Computed properties of Mg5Hg3 (Cmmm)

This crystal was built from Mg5Au3 (Cmmm) by replacing Au by Ag, then replacing Ag by Hg.

How was it computed?
r2SCAN: meta-GGA DFT (VASP), gave the structure
PBEsol: plane-wave DFT (VASP), relaxed for itself
MACE-MPA-0: machine-learned potential, relaxed for itself

Computing times, on virtual CPUs of a shared Intel Xeon server
Method | k-points | One run
r2SCAN (VASP) | 7×7×8 | not given
r2SCAN (GPAW) | 7×7×8 | 8.5 min on 8 CPUs
PBEsol (VASP) | 7×7×8 | not given
LAK (VASP) | 7×7×8 | not given
HSE06 (VASP) | 6×6×8 | not given
MACE-MPA-0 | n/a | under 1 s on 1 CPU
One run is the wall time to compute the 8-atom cell from scratch, at fixed geometry with those k-points, plus any analysis of its bands, orbitals and charges, which differs between methods. HSE06 (VASP) takes its exact exchange from every second k-point along each axis.

The density of states is a broadened average over interpolated bands, and can be 20% or more from the value at the Fermi level itself.

Where are the atoms?
The crystal is orthorhombic (Cmmm). Its primitive cell in POSCAR format:
Mg5Hg3
1.0
3.8309 -4.695 0
3.8309 4.695 0
0 0 4.5986
Mg Hg
5 3
Direct
0 0 0
0 0.5 0
0.5 0 0
0.2871 0.2871 0.5
0.7129 0.7129 0.5
0.5 0.5 0
0.7912 0.2088 0.5
0.2088 0.7912 0.5

What does the calculation predict?
Method | Formation energy (eV/atom) | Volume per atom (Å³) | Bulk modulus (GPa) | Density of states at E_F (states/eV per atom)
r2SCAN | −0.211 | 20.68 | n/a | 0.31
PBEsol | −0.266 | 20.54 | n/a | 0.33
MACE-MPA-0 | −0.188 | 21.52 | 41 | n/a

It has no band gap in r2SCAN. It has none in HSE06 either.

What is known of its stability?
At 0 K, MACE-MPA-0 finds a vibration that is very soft or unstable.